Relaxed structures: TiMnFePt

One point defect at a time was put into TiMnFePt: Mn vacancy; Fe vacancy; Pt-on-Fe antisite. The perfect cell has 32 atoms. Its lattice was held, and the atoms relaxed.

A neutral Mn vacancy in TiMnFePt (F-43m), 32-atom cell, spin-polarized, relaxed in PBEsol:
{"group": "F-43m", "cell": {"a": 11.975}, "sites": [["Fe", "16e", 0.1246, 0.1246, 0.6246], ["Fe", "16e", 0.1257, 0.1257, 0.1257], ["Mn", "4c", 0.25, 0.25, 0.25], ["Mn", "24f", 0, 0, 0.2501], ["Pt", "16e", 0.1253, 0.1253, 0.3747], ["Pt", "16e", 0.1269, 0.1269, 0.8731], ["Ti", "4a", 0, 0, 0], ["Ti", "4b", 0, 0, 0.5], ["Ti", "24g", 0.0024, 0.25, 0.75]]}

A neutral Fe vacancy in TiMnFePt (F-43m), 32-atom cell, spin-polarized, relaxed in PBEsol:
{"group": "F-43m", "cell": {"a": 11.975}, "sites": [["Fe", "4c", 0.25, 0.25, 0.25], ["Fe", "24f", 0, 0, 0.2504], ["Mn", "16e", 0.1246, 0.1246, 0.3754], ["Mn", "16e", 0.1265, 0.1265, 0.8735], ["Pt", "4a", 0, 0, 0], ["Pt", "4b", 0, 0, 0.5], ["Pt", "24g", 0.002, 0.25, 0.25], ["Ti", "16e", 0.1247, 0.1247, 0.1247], ["Ti", "16e", 0.1274, 0.1274, 0.6274]]}

A neutral Pt-on-Fe antisite in TiMnFePt (F-43m), 32-atom cell, spin-polarized, relaxed in PBEsol:
{"group": "F-43m", "cell": {"a": 11.975}, "sites": [["Fe", "4c", 0.25, 0.25, 0.25], ["Fe", "24f", 0, 0, 0.2507], ["Mn", "16e", 0.1223, 0.1223, 0.8777], ["Mn", "16e", 0.1255, 0.1255, 0.3745], ["Pt", "4a", 0, 0, 0], ["Pt", "4b", 0, 0, 0.5], ["Pt", "4d", 0.25, 0.25, 0.75], ["Pt", "24g", 0.0001, 0.25, 0.75], ["Ti", "16e", 0.122, 0.122, 0.622], ["Ti", "16e", 0.1257, 0.1257, 0.1257]]}
